Relaxed structures from a DFT study of Hf on Ga's site in Ga2O3 (C2/m)

They can include metastable forms and reference structures, such as a clean host or a free molecule. Learned potentials proposed many of the starting structures, and made any amorphous part.

A periodic cell (Ga31HfO48, charge +1), relaxed in r2SCAN:
80
Lattice="7.5168 1.5199 -5.6385 -6.1282 7.5993 -0.0024 4.7396 7.5993 5.6432" pbc="T T T"
O 3.419 6.08 -5.307
Ga 5.265 3.068 -4.602
Ga 5.301 6.093 -4.607
O 7.206 3.138 -4.256
O 1.089 7.528 -4.259
Ga 2.125 6.003 -3.97
Hf 2.147 9.135 -3.972
O 4.872 7.636 -3.461
O 5.031 1.528 -3.442
O 4.928 4.582 -3.437
O 2.587 3.048 -2.232
O 2.561 6.089 -2.194
O 8.711 7.609 -2.191
O 2.561 12.163 -2.197
O 2.594 9.125 -2.084
Ga 5.42 4.571 -1.664
Ga -0.671 6.071 -1.669
Ga 5.398 7.607 -1.682
Ga -0.684 9.127 -1.653
Ga 5.393 10.635 -1.68
O 0.31 4.545 -1.375
O 6.416 6.097 -1.392
O 0.314 7.603 -1.375
O 6.409 9.122 -1.402
O 0.309 10.654 -1.386
O 6.414 12.143 -1.398
Ga 2.234 1.529 -1.122
Ga 2.213 4.554 -1.052
Ga 8.328 6.09 -1.044
Ga 2.2 7.571 -0.962
Ga 8.322 9.12 -1.037
Ga 2.193 10.678 -0.966
O 4.088 4.556 -0.352
O -2.017 6.071 -0.373
O -2.025 9.133 -0.368
O 4.092 7.593 -0.34
O 10.236 9.121 -0.333
O 4.087 10.65 -0.338
O 4.089 13.683 -0.346
O -4.011 7.597 0.233
O 2.028 3.035 0.34
O 8.15 7.607 0.345
O 2.032 6.066 0.367
O 2.028 9.128 0.388
O 8.146 10.629 0.352
O 2.024 12.177 0.367
Ga -2.145 7.6 0.991
Ga -2.223 10.634 1.045
Ga 3.884 15.185 1.039
Ga 3.919 6.067 1.054
Ga 3.917 9.12 1.058
Ga 3.917 12.16 1.06
O -0.316 4.616 1.388
O 5.815 6.064 1.378
O -0.283 7.618 1.378
O 5.816 9.107 1.372
O -0.318 10.626 1.376
O 5.825 12.138 1.368
Ga 6.806 7.585 1.632
Ga 0.724 3.143 1.67
Ga 0.717 6.111 1.685
Ga 0.708 9.136 1.696
Ga 6.809 10.618 1.651
Ga 0.677 12.146 1.656
O 3.543 4.548 2.211
O 3.547 7.591 2.203
O -2.649 9.085 2.181
O 3.566 10.637 2.216
O 3.566 13.681 2.211
O 1.183 12.132 3.417
O 1.206 15.197 3.383
O 1.192 9.114 3.455
Ga 4.025 7.591 3.965
Ga 4.042 10.626 3.988
Ga -2.093 12.156 3.981
O 5.045 9.101 4.282
O -1.084 13.679 4.273
Ga 0.851 13.663 4.514
Ga 0.804 10.631 4.592
O 2.699 10.64 5.292

A periodic cell (Ga31HfO48, charge -1), relaxed in r2SCAN:
80
Lattice="7.5168 1.5199 -5.6385 -6.1282 7.5993 -0.0024 4.7396 7.5993 5.6432" pbc="T T T"
O 3.389 6.097 -5.319
Ga 5.177 3.093 -4.567
Ga 5.316 6.078 -4.63
O 1.013 7.49 -4.296
Hf 1.952 9.195 -4.307
Ga 2.09 6.007 -4.006
O 6.984 3.207 -3.915
O 4.927 1.502 -3.418
O 4.788 4.622 -3.41
O 5.062 7.575 -3.43
O 2.469 9.122 -2.362
O 2.593 12.163 -2.28
O 2.557 3.001 -2.2
O 2.508 6.039 -2.232
O 8.693 7.616 -2.204
Ga 5.427 4.552 -1.691
Ga -0.662 5.922 -1.713
Ga 5.473 7.605 -1.66
Ga -0.674 9.072 -1.667
Ga 5.456 10.694 -1.677
O 0.261 4.346 -1.447
O 6.444 6.063 -1.404
O 0.283 7.515 -1.433
O 6.431 9.15 -1.36
O 6.404 12.249 -1.37
O 0.267 10.623 -1.319
Ga 8.346 6.058 -1.11
Ga 2.188 7.59 -1.118
Ga 2.198 10.642 -1.148
Ga 2.335 1.51 -1.024
Ga 2.169 4.527 -1.04
Ga 8.344 9.131 -1.033
O 0.62 1.327 -0.374
O 4.117 4.586 -0.364
O -1.963 6.002 -0.401
O 4.072 7.613 -0.439
O 4.072 10.628 -0.438
O 4.08 13.697 -0.387
O -1.988 9.112 -0.337
O 10.223 9.137 -0.288
O 2.017 6.062 0.292
O 8.124 7.612 0.343
O 2.005 9.108 0.25
O 2.015 12.184 0.263
O 2.146 3.167 0.427
O -3.85 7.364 0.424
O 8.09 10.63 0.37
Ga 3.92 6.083 0.998
Ga 3.863 9.121 1.005
Ga 3.888 12.156 0.98
Ga 3.834 15.176 1.033
Ga -2.085 7.566 1.068
Ga -2.162 10.687 1.091
O -0.286 4.595 1.349
O 5.838 6.09 1.346
O -0.217 7.619 1.36
O 5.767 9.105 1.409
O -0.263 10.658 1.395
O 5.791 12.124 1.357
Ga 0.69 3.073 1.567
Ga 0.762 9.151 1.647
Ga 0.736 12.187 1.618
Ga 0.75 6.084 1.652
Ga 6.807 7.605 1.661
Ga 6.77 10.613 1.685
O 3.501 7.567 2.104
O 3.429 10.679 2.074
O 3.623 4.615 2.229
O -2.508 9.117 2.187
O 3.511 13.645 2.178
O 1.131 9.14 3.445
O 1.145 12.191 3.407
O 1.203 15.223 3.416
Ga 4.026 7.947 3.921
Ga 3.961 10.338 3.897
Ga -2.046 12.328 3.995
O -1.108 13.892 4.29
Ga 0.795 10.678 4.578
Ga 0.86 13.695 4.561
O 2.639 10.652 5.321

A periodic cell (Ga31HfO48, charge +1), relaxed in r2SCAN:
80
Lattice="7.5168 1.5199 -5.6385 -6.1282 7.5993 -0.0024 4.7396 7.5993 5.6432" pbc="T T T"
O 3.436 6.095 -5.286
Ga 5.29 3.021 -4.604
Ga 5.321 6.006 -4.605
O 7.196 3.053 -4.275
O 1.063 7.578 -4.268
Ga 8.216 4.557 -3.98
Ga 2.085 6.073 -3.991
Ga 2.007 9.114 -3.982
O 4.933 1.506 -3.446
O 4.938 4.531 -3.435
O 4.963 7.512 -3.371
O 2.569 3.046 -2.213
O 2.561 6.084 -2.218
O 8.709 7.588 -2.184
O 2.577 9.114 -2.232
O 2.572 12.15 -2.212
Ga 5.434 4.535 -1.67
Ga -0.691 6.064 -1.69
Ga -0.7 9.114 -1.689
Ga 5.455 7.56 -1.581
Ga 5.449 10.676 -1.582
O 0.299 4.55 -1.376
O 6.441 6.044 -1.364
O 0.285 7.593 -1.363
O 6.425 9.119 -1.443
O 0.304 10.62 -1.385
O 6.435 12.194 -1.362
Ga 2.181 1.541 -1.072
Ga 2.211 4.568 -1.064
Ga 2.206 7.599 -1.064
Ga 2.212 10.634 -1.06
Ga 8.34 6.063 -1.036
Ga 8.335 9.117 -1.043
O 4.102 4.567 -0.361
O -2.033 6.054 -0.373
O -2.036 9.141 -0.373
O 4.093 7.602 -0.342
O 10.215 9.115 -0.348
O 4.092 10.637 -0.338
O 4.085 13.669 -0.349
O 2.054 6.071 0.331
O 8.15 7.6 0.348
O 2.053 9.122 0.326
O 8.147 10.639 0.342
O 2.031 12.148 0.347
O 2.044 3.028 0.353
O -4.157 7.6 0.352
Ga 3.932 6.098 1.042
Ga -2.2 10.708 1.03
Ga 3.904 15.186 1.036
Hf -2.19 7.597 1.112
Ga 3.929 9.123 1.051
Ga 3.907 12.153 1.053
O -0.29 4.569 1.377
O 5.832 6.091 1.382
O -0.187 7.598 1.392
O 5.839 9.118 1.357
O -0.296 10.633 1.375
O 5.819 12.156 1.375
Ga 0.788 6.041 1.679
Ga 6.841 7.604 1.678
Ga 0.784 9.16 1.67
Ga 6.825 10.644 1.662
Ga 0.699 12.166 1.652
O 3.547 4.589 2.202
O 3.537 7.607 2.201
O 3.541 10.633 2.207
O 3.533 13.673 2.2
O -2.556 9.203 2.266
O 1.187 9.124 3.446
O 1.176 12.156 3.425
O 1.176 15.202 3.453
Ga 4.019 7.605 3.973
Ga 4.031 10.638 3.973
Ga -2.11 12.173 3.974
O 5.026 9.119 4.255
O -1.108 13.687 4.261
Ga 0.821 10.645 4.59
Ga 0.792 13.66 4.565
O 2.701 10.63 5.285

A periodic cell (Ga31HfO48, charge -1), relaxed in r2SCAN:
80
Lattice="7.5168 1.5199 -5.6385 -6.1282 7.5993 -0.0024 4.7396 7.5993 5.6432" pbc="T T T"
O 3.444 6.099 -5.305
Ga 5.291 3.025 -4.604
Ga 5.321 6.015 -4.612
O 7.196 3.059 -4.279
O 1.074 7.584 -4.277
Ga 8.227 4.562 -3.986
Ga 2.095 6.072 -4.006
Ga 2.022 9.121 -3.995
O 4.928 1.504 -3.451
O 4.931 4.536 -3.444
O 4.955 7.523 -3.377
O 2.582 3.052 -2.221
O 2.571 6.08 -2.232
O 8.727 7.592 -2.187
O 2.589 9.117 -2.243
O 2.593 12.154 -2.217
Ga 5.433 4.546 -1.681
Ga -0.679 6.063 -1.698
Ga -0.687 9.125 -1.704
Ga 5.457 7.573 -1.585
Ga 5.446 10.673 -1.592
O 0.305 4.547 -1.383
O 6.45 6.053 -1.377
O 0.293 7.59 -1.36
O 6.436 9.124 -1.426
O 0.315 10.633 -1.399
O 6.443 12.19 -1.375
Ga 2.193 1.544 -1.088
Ga 2.219 4.566 -1.067
Ga 2.21 7.599 -1.092
Ga 2.221 10.638 -1.065
Ga 8.353 6.067 -1.049
Ga 8.345 9.122 -1.048
O 4.108 4.565 -0.363
O -2.014 6.072 -0.373
O -2.016 9.125 -0.374
O 4.089 7.599 -0.342
O 10.226 9.123 -0.34
O 4.093 10.638 -0.338
O 4.097 13.67 -0.346
O 2.053 3.027 0.337
O 2.053 6.065 0.32
O -4.143 7.605 0.338
O 8.159 7.6 0.34
O 2.056 9.127 0.312
O 8.152 10.644 0.335
O 2.035 12.153 0.334
Ga 3.928 6.097 1.04
Ga 3.924 9.12 1.049
Ga -2.199 10.701 1.022
Ga 3.907 12.157 1.048
Ga 3.914 15.191 1.024
Hf -2.186 7.596 1.112
O -0.293 4.571 1.375
O 5.828 6.091 1.377
O -0.199 7.599 1.408
O 5.831 9.116 1.364
O -0.295 10.626 1.361
O 5.817 12.158 1.365
Ga 0.699 12.163 1.639
Ga 0.792 6.042 1.674
Ga 6.847 7.604 1.67
Ga 0.792 9.155 1.665
Ga 6.825 10.643 1.654
O 3.547 4.584 2.195
O 3.523 7.607 2.196
O 3.536 10.637 2.201
O 3.536 13.683 2.197
O -2.561 9.194 2.256
O 1.211 9.127 3.443
O 1.183 12.153 3.415
O 1.192 15.204 3.444
Ga 4.019 7.603 3.967
Ga 4.029 10.635 3.966
Ga -2.105 12.175 3.966
O 5.035 9.117 4.247
O -1.096 13.688 4.251
Ga 0.802 13.659 4.549
Ga 0.827 10.645 4.581
O 2.708 10.642 5.287

A periodic cell (Ga63HfO96, charge +1), relaxed in r2SCAN:
160
Lattice="0 -12.1589 0 10.8679 0 5.6456 -2.7772 -6.0795 11.2817" pbc="T T T"
O -0.314 -10.619 1.372
O -0.292 -7.596 1.375
O -0.292 -4.559 1.374
O -0.315 -1.536 1.372
Ga 0.621 -12.157 1.673
Ga 0.701 -9.112 1.666
Ga 0.705 -6.076 1.664
Ga 0.701 -3.042 1.666
O 3.564 -7.582 2.214
O 3.564 -4.574 2.214
O 3.573 -10.562 2.269
O 3.573 -1.596 2.269
O 1.197 -12.159 3.42
O 1.185 -9.124 3.436
O 1.185 -6.079 3.436
O 1.184 -3.034 3.436
Ga 4.041 -7.588 3.988
Ga 4.04 -4.572 3.987
Ga 4.051 -10.607 4.064
Ga 4.051 -1.553 4.064
O 5.033 -12.16 4.208
O 5.05 -9.099 4.283
O 5.046 -6.08 4.272
O 5.05 -3.061 4.283
Ga 0.813 -13.677 4.593
Ga 6.948 -12.159 4.611
Ga 0.814 -10.641 4.593
Ga 6.956 -9.105 4.611
Ga 0.821 -7.6 4.593
Ga 6.956 -6.08 4.6
Ga 0.82 -4.559 4.593
Ga 6.955 -3.054 4.611
O 2.695 -13.676 5.31
O 8.828 -12.159 5.3
O 2.695 -10.64 5.31
O 8.829 -9.115 5.299
O 2.707 -7.601 5.291
O 8.836 -6.08 5.295
O 2.707 -4.556 5.29
O 8.829 -3.044 5.299
O 0.644 -12.158 5.991
O 6.762 -10.641 5.997
O 0.649 -9.121 5.991
O 6.779 -7.595 5.999
O 0.653 -6.079 5.993
O 6.779 -4.564 6
O 0.648 -3.036 5.991
O 6.761 -1.517 5.997
Ga 2.519 -12.159 6.708
Ga 8.646 -10.633 6.696
Ga 2.526 -9.116 6.696
Ga 8.665 -7.596 6.698
Ga 2.536 -6.078 6.68
Ga 8.665 -4.563 6.698
Ga 2.525 -3.041 6.696
Ga 8.645 -1.526 6.697
O -1.688 -13.675 7.015
O 4.438 -12.155 6.999
O -1.688 -10.636 7.014
O 4.437 -9.117 7.023
O -1.674 -7.593 7.026
O 4.439 -6.076 7.025
O -1.674 -4.56 7.026
O 4.436 -3.036 7.023
Ga -0.688 -15.189 7.295
Ga 5.434 -13.674 7.315
Ga -0.693 -12.155 7.299
Ga 5.435 -10.636 7.314
Ga -0.687 -9.121 7.294
Ga 5.442 -7.596 7.302
Ga -0.671 -6.076 7.306
Ga 5.442 -4.555 7.302
O 2.163 -7.594 7.845
O 2.163 -4.563 7.844
O 2.166 -13.681 7.857
O 8.302 -12.159 7.851
O 2.166 -10.637 7.857
O 8.292 -9.116 7.853
O 8.307 -6.08 7.854
O 8.292 -3.044 7.853
O -0.213 -15.188 9.072
O 5.921 -13.675 9.081
O -0.209 -12.158 9.073
O 5.92 -10.643 9.081
O -0.213 -9.127 9.071
O 5.913 -7.6 9.077
O -0.218 -6.078 9.095
O 5.914 -4.559 9.077
Ga 2.66 -13.681 9.622
Ga 8.77 -12.163 9.627
Ga 2.66 -10.644 9.622
Ga 8.785 -9.125 9.621
Ga 2.673 -7.61 9.598
Ga 8.791 -6.084 9.623
Ga 2.673 -4.553 9.597
Ga 8.785 -3.042 9.621
O 3.655 -15.198 9.917
O 9.78 -13.677 9.903
O 3.653 -12.162 9.909
O 9.78 -10.648 9.903
O 3.654 -9.125 9.917
O 9.784 -7.606 9.911
O 3.642 -6.081 9.935
O 9.783 -4.56 9.911
Ga -0.604 -16.694 10.205
Ga 5.572 -15.194 10.233
Ga -0.577 -13.671 10.228
Ga 5.561 -12.16 10.243
Ga -0.576 -10.645 10.228
Ga 5.571 -9.124 10.233
Ga -0.605 -7.622 10.205
Ga 5.571 -6.079 10.23
O 1.322 -16.698 10.908
O 7.455 -15.196 10.932
O 1.319 -13.672 10.929
O 7.442 -12.159 10.937
O 1.319 -10.645 10.928
O 7.454 -9.123 10.932
O 1.321 -7.617 10.908
O 7.456 -6.08 10.93
O -0.727 -15.211 11.642
O 5.386 -13.681 11.638
O -0.738 -12.158 11.631
O 5.387 -10.637 11.638
O -0.727 -9.105 11.642
O 5.411 -7.604 11.626
O -0.799 -6.079 11.643
O 5.411 -4.555 11.626
Ga 1.158 -15.131 12.321
Ga 7.272 -13.678 12.333
Ga 1.147 -12.158 12.328
Ga 7.272 -10.64 12.333
Ga 1.157 -9.185 12.32
Ga 7.296 -7.6 12.324
Ga 7.296 -4.56 12.324
Hf 1.165 -6.078 12.39
O 3.063 -15.208 12.669
O 3.054 -12.157 12.657
O 3.062 -9.105 12.669
O 3.161 -6.078 12.688
Ga 4.059 -13.671 12.949
Ga 4.059 -10.641 12.948
Ga 4.143 -16.68 12.968
Ga 4.143 -7.634 12.969
O 6.906 -15.203 13.486
O 6.913 -12.159 13.493
O 6.906 -9.115 13.486
O 6.906 -6.08 13.482
O 4.544 -16.713 14.744
O 4.536 -13.677 14.72
O 4.535 -10.64 14.72
O 4.544 -7.604 14.745
Ga 7.373 -15.195 15.261
Ga 7.388 -12.162 15.266
Ga 7.373 -9.128 15.261
Ga 7.369 -6.082 15.259
O 8.37 -16.718 15.548
O 8.369 -7.604 15.548
O 8.386 -13.684 15.553
O 8.387 -10.638 15.552

A periodic cell (Ga31HfO48, charge +1), relaxed in HSE06:
80
Lattice="7.5168 1.5199 -5.6385 -6.1282 7.5993 -0.0024 4.7396 7.5993 5.6432" pbc="T T T"
O 3.439 6.093 -5.277
Ga 5.296 3.019 -4.606
Ga 5.327 6.005 -4.602
O 7.201 3.05 -4.276
O 1.069 7.577 -4.27
Ga 8.215 4.552 -3.98
Ga 2.083 6.072 -3.989
Ga 2.004 9.113 -3.982
O 4.954 1.503 -3.451
O 4.956 4.529 -3.438
O 4.971 7.51 -3.371
O 2.549 3.049 -2.21
O 2.541 6.084 -2.214
O 8.691 7.586 -2.183
O 2.557 9.112 -2.231
O 2.555 12.148 -2.212
Ga 5.437 4.541 -1.671
Ga -0.683 6.065 -1.695
Ga -0.691 9.119 -1.695
Ga 5.453 7.562 -1.583
Ga 5.451 10.674 -1.584
O 0.293 4.552 -1.376
O 6.435 6.049 -1.36
O 0.277 7.596 -1.365
O 6.416 9.118 -1.435
O 0.297 10.626 -1.385
O 6.43 12.189 -1.359
Ga 2.167 1.546 -1.073
Ga 2.205 4.569 -1.06
Ga 2.199 7.6 -1.061
Ga 2.207 10.633 -1.06
Ga 8.337 6.06 -1.037
Ga 8.33 9.115 -1.044
O 4.101 4.567 -0.366
O -2.035 6.052 -0.391
O -2.037 9.145 -0.389
O 10.213 9.116 -0.357
O 4.085 13.666 -0.361
O 4.089 7.601 -0.347
O 4.091 10.637 -0.345
O 2.057 6.071 0.342
O 2.055 9.125 0.335
O 2.048 3.03 0.363
O -4.153 7.598 0.358
O 8.15 7.599 0.356
O 8.151 10.636 0.351
O 2.035 12.146 0.354
Ga 3.938 6.103 1.046
Ga -2.193 10.716 1.032
Ga 3.908 15.182 1.03
Hf -2.179 7.596 1.109
Ga 3.933 9.123 1.053
Ga 3.916 12.155 1.052
O -0.281 4.566 1.377
O 5.84 6.089 1.382
O -0.179 7.598 1.393
O 5.844 9.118 1.361
O -0.286 10.63 1.373
O 5.829 12.155 1.376
Ga 0.783 6.042 1.679
Ga 6.836 7.603 1.678
Ga 0.781 9.156 1.673
Ga 6.824 10.642 1.662
Ga 0.697 12.164 1.65
O 3.569 4.592 2.202
O 3.556 7.611 2.204
O 3.56 10.636 2.205
O 3.552 13.672 2.197
O -2.545 9.207 2.264
O 1.172 9.125 3.45
O 1.158 12.153 3.425
O 1.154 15.203 3.457
Ga 4.025 7.604 3.974
Ga 4.033 10.643 3.972
Ga -2.103 12.17 3.975
O 5.015 9.124 4.255
O -1.115 13.685 4.261
Ga 0.815 10.643 4.592
Ga 0.78 13.655 4.561
O 2.699 10.637 5.281

A periodic cell (Ga31HfO48, net moment 1 μB), relaxed in HSE06:
80
Lattice="7.5168 1.5199 -5.6385 -6.1282 7.5993 -0.0024 4.7396 7.5993 5.6432" pbc="T T T"
O 3.442 6.092 -5.284
Ga 5.299 3.016 -4.606
Ga 5.328 6 -4.604
O 7.205 3.047 -4.278
O 1.073 7.574 -4.271
Ga 8.222 4.549 -3.983
Ga 2.092 6.07 -3.991
Ga 2.011 9.11 -3.982
O 4.957 1.502 -3.45
O 4.96 4.525 -3.439
O 4.974 7.507 -3.373
O 2.558 3.048 -2.214
O 2.551 6.084 -2.216
O 8.699 7.583 -2.188
O 2.567 9.111 -2.231
O 2.561 12.145 -2.214
Ga 5.441 4.537 -1.672
Ga -0.681 6.065 -1.693
Ga -0.69 9.115 -1.693
Ga 5.458 7.56 -1.583
Ga 5.456 10.672 -1.584
O 0.299 4.552 -1.378
O 6.442 6.046 -1.364
O 0.288 7.594 -1.37
O 6.425 9.117 -1.444
O 0.304 10.621 -1.388
O 6.438 12.188 -1.361
Ga 2.178 1.545 -1.077
Ga 2.213 4.568 -1.065
Ga 2.209 7.598 -1.063
Ga 2.215 10.632 -1.062
Ga 8.346 6.057 -1.043
Ga 8.34 9.112 -1.048
O 4.107 4.566 -0.365
O -2.028 6.053 -0.382
O -2.03 9.141 -0.381
O 10.221 9.113 -0.356
O 4.092 13.666 -0.358
O 4.099 7.6 -0.345
O 4.099 10.636 -0.344
O 2.061 6.069 0.337
O 8.157 7.597 0.349
O 2.06 9.123 0.331
O 8.157 10.634 0.344
O 2.04 12.146 0.348
O 2.052 3.028 0.355
O -4.15 7.598 0.355
Ga 3.941 6.102 1.045
Ga -2.19 10.716 1.03
Ga 3.911 15.181 1.031
Hf -2.185 7.596 1.111
Ga 3.937 9.123 1.052
Ga 3.919 12.153 1.051
O -0.281 4.561 1.375
O 5.844 6.089 1.381
O -0.177 7.596 1.388
O 5.848 9.117 1.356
O -0.284 10.632 1.371
O 5.832 12.154 1.375
Ga 0.705 12.164 1.647
Ga 0.788 6.036 1.675
Ga 6.846 7.603 1.674
Ga 0.786 9.157 1.669
Ga 6.833 10.641 1.659
O 3.574 4.592 2.202
O 3.561 7.609 2.202
O 3.565 10.634 2.204
O 3.556 13.67 2.197
O -2.542 9.207 2.263
O 1.179 9.122 3.445
O 1.166 12.152 3.423
O 1.163 15.202 3.453
Ga 4.03 7.604 3.973
Ga 4.037 10.641 3.971
Ga -2.097 12.17 3.975
O 5.025 9.123 4.252
O -1.105 13.685 4.259
Ga 0.825 10.641 4.587
Ga 0.791 13.655 4.558
O 2.705 10.632 5.281

A periodic cell (Ga31HfO48, charge +1), relaxed in DD-RSH-CAM:
80
Lattice="7.5168 1.5199 -5.6385 -6.1282 7.5993 -0.0024 4.7396 7.5993 5.6432" pbc="T T T"
O 3.445 6.092 -5.268
Ga 5.305 3.019 -4.613
Ga 5.333 6.001 -4.608
O 7.209 3.048 -4.284
O 1.077 7.577 -4.278
Ga 8.21 4.549 -3.982
Ga 2.079 6.072 -3.991
Ga 1.999 9.112 -3.982
O 4.999 1.503 -3.455
O 4.998 4.527 -3.44
O 5.008 7.512 -3.379
O 2.508 3.05 -2.207
O 2.5 6.085 -2.208
O 8.651 7.584 -2.181
O 2.513 9.111 -2.223
O 2.514 12.147 -2.207
Ga 5.443 4.544 -1.667
Ga -0.677 6.065 -1.693
Ga -0.684 9.121 -1.692
Ga 5.455 7.563 -1.583
Ga 5.454 10.673 -1.585
O 0.286 4.552 -1.368
O 0.269 7.596 -1.357
O 6.408 9.118 -1.422
O 0.29 10.628 -1.376
O 6.427 6.052 -1.35
O 6.422 12.186 -1.35
Ga 2.156 1.548 -1.069
Ga 2.197 4.57 -1.053
Ga 2.2 10.634 -1.051
Ga 8.329 6.059 -1.031
Ga 2.192 7.6 -1.05
Ga 8.324 9.114 -1.039
O 4.094 4.567 -0.375
O -2.044 6.047 -0.404
O 4.084 7.6 -0.356
O 10.206 9.116 -0.368
O -2.046 9.151 -0.403
O 4.086 10.638 -0.356
O 4.078 13.667 -0.372
O 2.062 9.126 0.348
O 2.055 3.03 0.373
O 2.065 6.069 0.356
O -4.148 7.597 0.367
O 8.159 7.599 0.367
O 8.16 10.635 0.362
O 2.043 12.148 0.366
Ga 3.945 6.103 1.041
Ga 3.941 9.123 1.046
Ga -2.186 10.719 1.026
Ga 3.925 12.155 1.044
Ga 3.917 15.182 1.023
Hf -2.171 7.596 1.084
O -0.274 4.563 1.369
O 5.848 6.09 1.374
O -0.172 7.598 1.39
O 5.851 9.118 1.354
O -0.279 10.632 1.365
O 5.838 12.155 1.368
Ga 0.692 12.165 1.647
Ga 0.776 6.04 1.677
Ga 6.831 7.604 1.674
Ga 0.775 9.156 1.672
Ga 6.82 10.641 1.659
O 3.611 4.593 2.2
O 3.598 7.611 2.201
O 3.603 10.636 2.201
O 3.595 13.672 2.192
O -2.508 9.206 2.257
O 1.117 12.152 3.429
O 1.133 9.125 3.453
O 1.113 15.204 3.46
Ga 4.03 7.605 3.977
Ga 4.037 10.643 3.975
Ga -2.096 12.169 3.979
O 5.006 9.124 4.263
O -1.123 13.685 4.269
Ga 0.808 10.642 4.599
Ga 0.77 13.654 4.566
O 2.691 10.638 5.271

A periodic cell (Ga31HfO48, net moment 1 μB), relaxed in DD-RSH-CAM:
80
Lattice="7.5168 1.5199 -5.6385 -6.1282 7.5993 -0.0024 4.7396 7.5993 5.6432" pbc="T T T"
O 3.448 6.09 -5.275
Ga 5.309 3.016 -4.613
Ga 5.334 5.997 -4.609
O 7.214 3.045 -4.286
O 1.081 7.575 -4.281
Ga 8.219 4.547 -3.984
Ga 2.088 6.071 -3.991
Ga 2.008 9.109 -3.98
O 5.002 1.502 -3.455
O 5.002 4.523 -3.442
O 5.009 7.509 -3.382
O 2.517 3.05 -2.211
O 2.51 6.085 -2.209
O 8.66 7.582 -2.184
O 2.522 9.111 -2.221
O 2.522 12.145 -2.209
Ga 5.446 4.54 -1.668
Ga -0.675 6.064 -1.694
Ga -0.682 9.118 -1.693
Ga 5.46 7.563 -1.586
Ga 5.457 10.669 -1.588
O 0.292 4.552 -1.37
O 6.434 6.049 -1.352
O 0.278 7.594 -1.359
O 6.418 9.116 -1.424
O 0.298 10.624 -1.377
O 6.429 12.184 -1.351
Ga 2.166 1.549 -1.075
Ga 2.205 4.569 -1.057
Ga 2.201 7.598 -1.052
Ga 2.208 10.633 -1.053
Ga 8.338 6.057 -1.036
Ga 8.334 9.112 -1.042
O 4.1 4.564 -0.374
O -2.036 6.05 -0.397
O 4.093 7.598 -0.355
O -2.038 9.144 -0.397
O 10.215 9.114 -0.367
O 4.094 10.637 -0.356
O 4.085 13.667 -0.37
O 2.067 9.124 0.346
O 2.058 3.029 0.365
O 2.068 6.068 0.351
O -4.146 7.598 0.363
O 8.167 7.597 0.362
O 8.167 10.634 0.356
O 2.049 12.148 0.36
Ga 3.948 6.102 1.04
Ga 3.945 9.123 1.045
Ga -2.184 10.719 1.025
Ga 3.929 12.153 1.043
Ga 3.921 15.181 1.024
Hf -2.177 7.595 1.088
O 5.856 9.118 1.35
O -0.273 4.558 1.366
O 5.852 6.089 1.371
O -0.17 7.595 1.387
O -0.276 10.633 1.361
O 5.841 12.155 1.365
Ga 0.701 12.164 1.645
Ga 0.781 6.035 1.676
Ga 6.84 7.603 1.671
Ga 0.78 9.157 1.67
Ga 6.829 10.642 1.656
O 3.616 4.592 2.198
O 3.603 7.61 2.198
O 3.607 10.635 2.199
O 3.599 13.67 2.19
O -2.507 9.204 2.253
O 1.141 9.122 3.45
O 1.126 12.15 3.426
O 1.123 15.202 3.456
Ga 4.036 7.604 3.974
Ga 4.041 10.642 3.973
Ga -2.091 12.168 3.977
O 5.016 9.124 4.262
O -1.113 13.684 4.266
Ga 0.816 10.64 4.594
Ga 0.78 13.651 4.56
O 2.697 10.634 5.271
